Relaxed structures: In3GaP2As2

In In3GaP2As2, every P atom was replaced by N or Sb. Each began in the structure of In3GaP2As2, and the atoms and the lattice relaxed within its symmetry.

In3GaP2As2 (P-4m2), relaxed in PBEsol:
{"group": "P-4m2", "cell": {"a": 4.146, "c": 23.579}, "sites": [["As", "1b", 0.5, 0.5, 0], ["As", "1c", 0.5, 0.5, 0.5], ["As", "2f", 0.5, 0.5, 0.2409], ["Ga", "2g", 0, 0.5, 0.0577], ["In", "2g", 0, 0.5, 0.3078], ["In", "2g", 0, 0.5, 0.5669], ["In", "2g", 0, 0.5, 0.8259], ["P", "2e", 0, 0, 0.111], ["P", "2e", 0, 0, 0.3704]]}
